Relaxed structures: Al6P3As2Sb

The amount of Si in Al6P3As2Sb was varied, by putting it in place of one As atom (site 2 of 2) in cells of 48 and 24 atoms. In each cell the atoms and the lattice relaxed.

Si substituting for As (site 2 of 2) in Al6P3As2Sb (P3m1), 12.5% Si, spin-polarized, relaxed in PBE (VASP):
{"group": "P3m1", "cell": {"a": 8.008, "c": 19.982}, "sites": [["Al", "1a", 0, 0, 0.1828], ["Al", "1a", 0, 0, 0.5074], ["Al", "1a", 0, 0, 0.8242], ["Al", "1c", "2/3", "1/3", 0.3401], ["Al", "1c", "2/3", "1/3", 0.6648], ["Al", "1c", "2/3", "1/3", 0.9846], ["Al", "3d", 0.0016, 0.5008, 0.8214], ["Al", "3d", 0.1626, 0.3251, 0.9853], ["Al", "3d", 0.1665, 0.333, 0.3398], ["Al", "3d", 0.1669, 0.3339, 0.6646], ["Al", "3d", 0.5, 0.0001, 0.5072], ["Al", "3d", 0.5002, 0.0004, 0.1837], ["As", "1c", "2/3", "1/3", 0.4639], ["As", "3d", 0.0029, 0.5015, 0.9468], ["As", "3d", 0.1666, 0.3332, 0.4638], ["P", "1a", 0, 0, 0.3019], ["P", "1a", 0, 0, 0.6267], ["P", "1c", "2/3", "1/3", 0.7848], ["P", "3d", 0.1665, 0.333, 0.7839], ["P", "3d", 0.5002, 0.0003, 0.6265], ["P", "3d", 0.5002, 0.0004, 0.3025], ["Sb", "1c", "2/3", "1/3", 0.1219], ["Sb", "3d", 0.1677, 0.3354, 0.1221], ["Si", "1a", 0, 0, 0.9463]]}

Si substituting for As (site 2 of 2) in Al6P3As2Sb (P3m1), 25% Si, relaxed in PBE (VASP):
24
Lattice="1.9985 -3.4615 0 1.9985 3.4615 0 0 0 40.0897" pbc="T T T"
Sb 1.999 -1.154 2.456
Al 1.999 1.154 3.648
P 1.999 1.154 6.011
Al 1.999 -1.154 6.778
As 1.999 -1.154 9.241
Al 1.999 1.154 10.125
P 1.999 1.154 12.495
Al 1.999 -1.154 13.274
P 1.999 -1.154 15.649
Al 1.999 1.154 16.435
Si 1.999 1.154 18.92
Al 1.999 -1.154 19.837
Sb 1.999 -1.154 22.551
Al 1.999 1.154 23.77
P 1.999 1.154 26.158
Al 1.999 -1.154 26.888
As 1.999 -1.154 29.383
Al 1.999 1.154 30.238
P 1.999 1.154 32.639
Al 1.999 -1.154 33.381
P 1.999 -1.154 35.785
Al 1.999 1.154 36.521
As 1.999 1.154 39.017
Al 1.999 -1.154 39.863
